Relaxed structures: MgCu2SiS3Se

In MgCu2SiS3Se, one S atom in 15 (site 1 of 2) was replaced by O or Cl. All runs used one cell of 40 atoms, in which the atoms and the lattice relaxed.

MgCu2SiS3Se (Cm), relaxed in HSEsol:
{"group": "Cm", "cell": {"a": 7.703, "b": 7.688, "c": 6.406, "beta": 126.36}, "sites": [["Cu", "4b", 0.0002, 0.2369, 0.0006], ["Mg", "2a", 0.0073, 0.5, 0.5267], ["S", "2a", 0.1129, 0, 0.267], ["S", "4b", 0.1352, 0.2226, 0.7647], ["Se", "2a", 0.1511, 0.5, 0.2543], ["Si", "2a", 0.0155, 0, 0.5167]]}

O substituting for S (site 1 of 2) in MgCu2SiS3Se (Cm), 1 in 15, relaxed in HSE06:
40
Lattice="7.6547 3.847 -5.3506 3.802 -7.6855 -5.3304 -3.8944 7.6883 -5.301" pbc="T T T"
Si 5.687 3.871 -13.389
S 7.8 -0.019 -12.101
S 3.967 3.874 -12.105
Se 7.545 3.853 -12.083
Cu 7.648 -1.857 -10.684
Cu 7.581 1.833 -10.731
Cu 3.747 2.079 -10.666
Cu 3.741 5.69 -10.685
Cu 3.769 9.712 -10.688
S 5.695 -1.711 -9.459
S 5.678 1.726 -9.452
S 1.82 -2.104 -9.366
S 9.549 -2.104 -9.38
S 5.657 5.986 -9.396
S 1.833 2.105 -9.35
S 1.852 5.547 -9.319
S 1.878 9.817 -9.327
Mg 5.804 -3.786 -8.162
Si 5.445 0.005 -8.162
Mg 5.762 3.821 -8.189
Si 1.782 3.802 -8.056
Mg 1.909 7.685 -8.056
Si 5.662 7.71 -8.114
Mg 2.225 -0.004 -8.032
Mg 9.454 -0.016 -8.045
O 4.036 -0.004 -7.438
S 0.071 3.831 -6.771
Se 3.655 -3.803 -6.745
Se 7.244 0.011 -6.717
Se 3.637 3.796 -6.726
Se -0.251 7.697 -6.665
Cu -0.097 2.007 -5.351
Cu 3.814 -5.817 -5.333
Cu -0.049 5.632 -5.329
Cu 3.712 -2.208 -4.982
Cu 3.747 2.172 -4.995
S 1.782 -1.727 -3.99
S 1.801 1.709 -4.027
Si 1.83 0.004 -2.712
S 0.124 0.027 -1.427

O substituting for S (site 1 of 2) in MgCu2SiS3Se (Cm), 1 in 15, relaxed in PBEsol (doubtful: it relaxed to a cell whose proportions differ from the given one's by over 8%):
40
Lattice="7.5996 3.8373 -5.2 3.769 -7.6596 -5.1837 -3.8774 7.6647 -5.1705" pbc="T T T"
Si 5.611 3.857 -13.04
S 7.719 -0.01 -11.72
Se 7.464 3.838 -11.716
S 3.894 3.855 -11.736
Cu 7.573 -1.831 -10.375
Cu 7.503 1.824 -10.424
Cu 3.696 2.069 -10.372
Cu 3.702 5.665 -10.403
Cu 3.746 9.694 -10.395
S 9.47 -2.094 -9.176
S 5.632 -1.687 -9.227
S 5.61 1.723 -9.22
S 5.595 5.978 -9.2
S 1.794 -2.062 -9.143
S 1.799 2.074 -9.132
S 1.824 5.535 -9.132
S 1.852 9.776 -9.14
Mg 5.774 -3.791 -7.998
Mg 5.726 3.83 -7.995
Si 5.404 0.016 -7.893
Mg 9.41 -0.011 -7.854
Mg 1.893 7.659 -7.868
Si 5.614 7.696 -7.895
Mg 2.201 0.003 -7.762
Si 1.752 3.794 -7.848
O 4.006 0.01 -7.12
Se 3.649 -3.82 -6.544
Se 7.235 0.018 -6.487
S 0.049 3.829 -6.537
Se 3.616 3.817 -6.517
Se -0.245 7.675 -6.458
Cu 3.787 -5.812 -5.182
Cu -0.109 2.007 -5.211
Cu -0.062 5.626 -5.179
Cu 3.688 -2.206 -4.853
Cu 3.722 2.156 -4.874
S 1.765 -1.728 -3.954
S 1.785 1.69 -3.998
Si 1.819 -0.003 -2.65
S 0.112 0.023 -1.347

O substituting for S (site 1 of 2) in MgCu2SiS3Se (Cm), 1 in 15, relaxed in r2SCAN:
40
Lattice="7.625 3.8412 -5.2758 3.7839 -7.6703 -5.2582 -3.8842 7.6737 -5.2361" pbc="T T T"
Si 5.646 3.863 -13.218
S 7.751 -0.014 -11.915
Se 7.499 3.842 -11.897
S 3.927 3.861 -11.922
Cu 7.539 1.82 -10.571
Cu 7.606 -1.836 -10.527
Cu 3.721 2.074 -10.52
Cu 3.725 5.67 -10.542
Cu 3.761 9.706 -10.539
S 1.809 -2.08 -9.256
S 9.506 -2.095 -9.28
S 5.659 -1.702 -9.338
S 5.64 1.725 -9.332
S 5.628 5.978 -9.299
S 1.818 2.084 -9.242
S 1.838 5.539 -9.232
S 1.865 9.794 -9.239
Mg 5.781 -3.791 -8.075
Mg 5.738 3.826 -8.088
Si 5.42 0.009 -8.024
Mg 9.428 -0.01 -7.951
Si 1.766 3.795 -7.956
Mg 1.898 7.67 -7.972
Si 5.634 7.701 -8.007
Mg 2.207 -0.002 -7.888
O 4.018 0.003 -7.275
S 0.059 3.828 -6.656
Se 3.648 -3.81 -6.643
Se 7.239 0.015 -6.601
Se 3.625 3.807 -6.622
Se -0.244 7.683 -6.569
Cu 3.801 -5.819 -5.256
Cu -0.099 2.01 -5.279
Cu -0.054 5.625 -5.255
Cu 3.703 -2.196 -4.928
Cu 3.738 2.157 -4.944
S 1.779 -1.729 -3.98
S 1.8 1.702 -4.018
Si 1.825 0.001 -2.687
S 0.12 0.025 -1.39

O substituting for S (site 1 of 2) in MgCu2SiS3Se (Cm), 1 in 15, relaxed in HSEsol:
40
Lattice="7.6002 3.8236 -5.2455 3.7722 -7.6354 -5.2271 -3.8717 7.6393 -5.2056" pbc="T T T"
Si 5.632 3.844 -13.139
S 3.921 3.845 -11.859
S 7.735 -0.015 -11.847
Se 7.475 3.826 -11.833
Cu 7.582 -1.84 -10.471
Cu 7.517 1.821 -10.513
Cu 3.706 2.06 -10.461
Cu 3.71 5.652 -10.485
Cu 3.747 9.657 -10.48
S 5.642 -1.69 -9.282
S 5.622 1.713 -9.277
S 1.803 -2.072 -9.194
S 9.475 -2.091 -9.219
S 1.81 2.081 -9.182
S 1.832 5.514 -9.17
S 5.61 5.956 -9.242
S 1.859 9.749 -9.177
Mg 5.764 -3.771 -8.026
Si 5.404 0.01 -7.977
Mg 5.719 3.808 -8.044
Si 5.619 7.666 -7.959
Mg 9.393 -0.013 -7.899
Si 1.763 3.781 -7.908
Mg 1.894 7.635 -7.912
Mg 2.207 0.001 -7.841
O 4.008 0.004 -7.231
Se 3.633 -3.791 -6.609
Se 7.208 0.016 -6.565
S 0.062 3.813 -6.624
Se 3.609 3.785 -6.588
Se -0.252 7.649 -6.53
Cu -0.096 1.997 -5.252
Cu 3.786 -5.785 -5.228
Cu -0.056 5.605 -5.226
Cu 3.692 -2.172 -4.91
Cu 3.729 2.127 -4.931
S 1.793 1.691 -3.986
S 1.772 -1.717 -3.945
Si 1.817 0.002 -2.667
S 0.118 0.026 -1.387

Cl substituting for S (site 1 of 2) in MgCu2SiS3Se (Cm), 1 in 15, spin-polarized, relaxed in HSE06:
40
Lattice="7.8022 3.8395 -5.4322 3.9022 -7.6873 -5.3848 -3.9059 7.6846 -5.2806" pbc="T T T"
Si 5.785 3.851 -13.518
S 8.025 0 -12.276
S 4.082 3.857 -12.208
Se 7.604 3.878 -12.17
Cu 7.917 -1.875 -10.909
Cu 7.871 1.839 -10.882
Cu 3.918 2.044 -10.746
Cu 3.867 5.666 -10.744
Cu 3.881 9.692 -10.722
S 5.973 -1.766 -9.642
S 5.933 1.751 -9.628
S 9.768 -2.118 -9.531
S 5.82 5.98 -9.486
S 1.969 -2.116 -9.45
S 1.976 2.112 -9.439
S 1.945 5.542 -9.404
S 1.927 9.805 -9.411
Si 5.895 -0.012 -8.384
Mg 5.941 3.813 -8.269
Mg 5.892 -3.776 -8.207
Mg 1.925 -0.003 -8.15
Si 5.823 7.698 -8.195
Si 1.935 3.811 -8.123
Mg 1.981 7.678 -8.127
Mg -1.899 3.801 -8.018
Se 3.741 -3.803 -6.769
Se 7.608 -0.005 -6.841
S 0.242 3.825 -6.802
Se 3.797 3.757 -6.816
Se -0.185 7.685 -6.701
Cl 3.584 -0.013 -6.478
Cu 3.918 -5.841 -5.387
Cu -0.046 2.037 -5.333
Cu 0.034 5.648 -5.347
Cu 3.785 -2.031 -5.106
Cu 3.768 2.011 -5.122
S 1.838 -1.751 -3.969
S 1.82 1.741 -3.98
Si 1.862 -0.001 -2.723
S 0.158 0.009 -1.421

Cl substituting for S (site 1 of 2) in MgCu2SiS3Se (Cm), 1 in 15, spin-polarized, relaxed in PBEsol (doubtful: it relaxed to a cell whose proportions differ from the given one's by over 8%):
40
Lattice="7.6803 3.8234 -5.3373 3.8405 -7.6523 -5.2898 -3.8444 7.6505 -5.189" pbc="T T T"
Si 5.725 3.846 -13.279
S 7.895 -0.006 -12.013
S 4.026 3.86 -11.945
Se 7.571 3.87 -11.947
Cu 7.815 -1.872 -10.73
Cu 7.758 1.839 -10.72
Cu 3.862 2.064 -10.571
Cu 3.785 5.653 -10.567
Cu 3.822 9.649 -10.544
S 5.888 -1.76 -9.543
S 5.845 1.761 -9.53
S 9.631 -2.086 -9.399
S 5.71 5.95 -9.379
S 1.959 2.094 -9.316
S 1.915 5.515 -9.264
S 1.917 9.761 -9.272
Si 5.66 -0.006 -8.277
Mg 5.831 3.799 -8.16
Mg 5.818 -3.74 -8.091
Si 5.741 7.662 -8.06
Mg 9.579 -0.051 -7.996
Mg 2.035 -0.01 -8.03
Si 1.887 3.785 -7.97
Mg 1.946 7.642 -7.995
Se 7.372 0.004 -6.682
Se 3.71 -3.787 -6.606
Se 3.747 3.721 -6.642
S 0.193 3.8 -6.633
Se -0.176 7.656 -6.532
Cl 3.635 -0.019 -6.254
Cu 3.869 -5.818 -5.287
Cu 0.038 5.607 -5.264
Cu -0.056 2.021 -5.245
Cu 3.717 -2.037 -4.98
Cu 3.716 2.001 -4.981
S -1.9 5.548 -4.051
S 1.789 -1.764 -3.918
S 1.774 1.743 -3.939
Si 1.819 -0.001 -2.667
S 0.119 0.012 -1.344

Cl substituting for S (site 1 of 2) in MgCu2SiS3Se (Cm), 1 in 15, spin-polarized, relaxed in r2SCAN:
40
Lattice="7.7456 3.8303 -5.3911 3.8744 -7.6686 -5.3432 -3.8758 7.666 -5.2381" pbc="T T T"
Si 5.757 3.847 -13.413
S 7.964 -0.003 -12.158
S 4.056 3.856 -12.087
Se 7.587 3.872 -12.069
Cu 7.871 -1.869 -10.83
Cu 7.818 1.834 -10.808
Cu 3.891 2.054 -10.669
Cu 3.833 5.65 -10.659
Cu 3.858 9.675 -10.637
S 5.935 -1.769 -9.605
S 5.891 1.756 -9.59
S 9.704 -2.101 -9.477
S 1.97 2.099 -9.386
S 5.772 5.961 -9.44
S 1.923 9.78 -9.353
S 1.932 5.53 -9.346
Si 5.809 -0.012 -8.349
Mg 5.856 -3.758 -8.152
Mg 5.89 3.803 -8.218
Mg 1.968 -0.006 -8.091
Si 1.914 3.798 -8.056
Mg 1.966 7.659 -8.071
Si 5.785 7.678 -8.136
Se 7.505 -0.002 -6.766
Se 3.728 -3.794 -6.695
Se 3.777 3.74 -6.74
S 0.221 3.81 -6.724
Se -0.177 7.668 -6.628
Cl 3.598 -0.015 -6.375
Cu 3.896 -5.834 -5.339
Cu -0.048 2.033 -5.29
Cu 0.035 5.621 -5.311
Cu 3.744 2.016 -5.053
Cu 3.754 -2.041 -5.043
S -1.914 5.563 -4.058
S 1.817 -1.758 -3.951
S 1.802 1.746 -3.965
Mg 1.959 -3.876 -2.704
Si 1.843 0 -2.701
S 0.141 0.011 -1.386

Cl substituting for S (site 1 of 2) in MgCu2SiS3Se (Cm), 1 in 15, spin-polarized, relaxed in HSEsol:
40
Lattice="7.7234 3.8136 -5.3564 3.8634 -7.6337 -5.3075 -3.8627 7.6315 -5.2025" pbc="T T T"
Si 5.742 3.828 -13.322
S 7.946 -0.003 -12.083
S 4.048 3.838 -12.014
Se 7.558 3.854 -11.988
Cu 7.849 -1.862 -10.757
Cu 7.801 1.829 -10.738
Cu 3.879 2.04 -10.6
Cu 3.824 5.633 -10.595
Cu 3.846 9.63 -10.564
S 5.918 -1.753 -9.53
S 5.877 1.744 -9.521
S 9.677 -2.095 -9.408
S 5.759 5.938 -9.375
S 1.966 2.095 -9.318
S 1.93 5.505 -9.28
S 1.917 9.736 -9.286
Si 5.794 -0.007 -8.279
Mg 5.875 3.787 -8.164
Mg 5.834 -3.743 -8.094
Si 5.77 7.643 -8.081
Mg 1.949 -0.006 -8.038
Si 1.915 3.784 -8.001
Mg 1.96 7.624 -8.009
Mg -1.906 3.772 -7.882
Se 3.711 -3.778 -6.652
Se 7.485 0.001 -6.725
Se 3.764 3.725 -6.697
S 0.231 3.796 -6.684
Se -0.181 7.634 -6.582
Cl 3.591 -0.017 -6.347
Cu 3.884 -5.802 -5.307
Cu -0.044 2.019 -5.259
Cu 0.038 5.604 -5.276
Cu 3.746 -2.011 -5.028
Cu 3.736 1.984 -5.045
S -1.907 5.532 -4.027
S 1.815 -1.747 -3.916
S 1.8 1.732 -3.934
Si 1.838 -0.001 -2.68
S 0.144 0.011 -1.38
